Crystal record: MgCd2Zn3O6 (C222)

The starting structure is that of ZnO (F-43m), with 1/6 of the Zn replaced by Mg and 1/3 of the Zn replaced by Cd in one ordered arrangement.

How was it computed?
The geometry is from PBE (VASP, 520 eV cutoff) under symmetry constraints. Single-point runs followed with the hybrid HSE06@PBE (GPAW). Values from the machine-learned potential SevenNet-0 follow a separate relaxation.

Computing times, on virtual CPUs of a shared server
Method | k-points | One run
PBE (VASP) | 5×5×5 | not given
HSE06@PBE (GPAW) | 3×3×3 | 8.8 min on 4 CPUs
SevenNet-0 | n/a | under 1 s on 1 CPU
One run is the wall time to compute the 12-atom cell from scratch, at fixed geometry with those k-points, plus any analysis of its bands, orbitals and charges, which differs between methods.

Where are the atoms?
The crystal is orthorhombic (C222). Its primitive cell in POSCAR format:
MgCd2Zn3O6
1.0
2.4001 -7.1714 0
2.4001 7.1714 0
0 0 4.7956
O Mg Zn Cd
6 1 3 2
Direct
0.843 0.6925 0.2616
0.5 0 0.2925
0.6925 0.843 0.7384
0.157 0.3075 0.2616
0.3075 0.157 0.7384
0 0.5 0.7075
0 0 0
0.839 0.161 0.5
0.5 0.5 0.5
0.161 0.839 0.5
0.6651 0.3349 0
0.3349 0.6651 0

Mg has 4 O at 2.00 Å; Zn has 4 O at 2.01 to 2.03 Å; Cd has 4 O at 2.21 Å.

What does the calculation predict?
Property | Method and value
Band gap (eV) | PBE gives 0.55, HSE06@PBE gives 2.02
Formation energy (eV/atom) | PBE gives −1.470, SevenNet-0 gives −1.499
Volume per atom (Å³) | PBE gives 13.76, SevenNet-0 gives 13.82
Bulk modulus (GPa) | PBE gives 113, SevenNet-0 gives 115
Harmonic-mean electron mass (m_e) | PBE gives 0.124
Harmonic-mean hole mass (m_e) | PBE gives 0.37

In PBE the gap is direct; the valence edge is mainly O p; the conduction edge is mainly O s, Zn s and Cd s.

What is known of its stability?
At 0 K, PBE finds no imaginary vibration at the zone centre.